Computed properties of Ba2La4SO7 (R3m)

This crystal was derived from BaLa2O4 (Fd-3m) by replacing 12.5% of the O by S in an ordered pattern.

The geometry is from r2SCAN (our DFT code, 500 eV cutoff) under symmetry constraints. Single-point runs followed with the hybrid HSE06 (VASP). Values from PBEsol (our DFT code) follow a separate relaxation.

Computing times, on virtual CPUs of a shared AMD EPYC server
Method | k-points | One run
r2SCAN (our DFT code) | 5×5×5 | 1.7 min on 1 CPU
PBEsol (our DFT code) | 5×5×5 | 69 s on 1 CPU
r2SCAN+D4 (our DFT code) | 5×5×5 | 70 s on 1 CPU
HSE06 (VASP) | 3×3×3 | not given
One run is the wall time to compute the 14-atom cell from scratch, at fixed geometry with those k-points, plus any analysis of its bands, orbitals and charges, which differs between methods.

The formation energy's elemental references include the S8 molecule.

The crystal is trigonal (R3m). Its primitive cell in POSCAR format:
Ba2La4SO7
1.0
-0.0368 5.3131 5.3131
5.3131 -0.0368 5.3131
5.3131 5.3131 -0.0368
S O Ba La
1 7 2 4
Direct
0.866 0.866 0.866
0.3633 0.3633 0.3633
0.9378 0.3681 0.3681
0.3079 0.9018 0.9018
0.9018 0.9018 0.3079
0.3681 0.3681 0.9378
0.3681 0.9378 0.3681
0.9018 0.3079 0.9018
0.7099 0.7099 0.7099
0.5034 0.5034 0.5034
0.1287 0.1287 0.1287
0.6218 0.1357 0.1357
0.1357 0.1357 0.6218
0.1357 0.6218 0.1357

Property | r2SCAN | HSE06 | PBEsol
Band gap (eV) | 3.91 | 4.67 | 3.43
Formation energy (eV/atom) | −3.268 | n/a | −3.054
Volume per atom (Å³) | 21.65 | n/a | 21.05
Mean static permittivity | 21.8 | n/a | 21.7
Bulk modulus (GPa) | n/a | n/a | 81
Harmonic-mean electron mass (m_e) | 0.992 | n/a | 0.978
Mean electronic permittivity | 3.96 | n/a | 4.34
Shear modulus (GPa) | n/a | n/a | 18

In r2SCAN the gap is direct; the valence edge is mainly S p and O p; the conduction edge is mainly La d.

At 0 K, r2SCAN finds no imaginary vibration at the zone centre.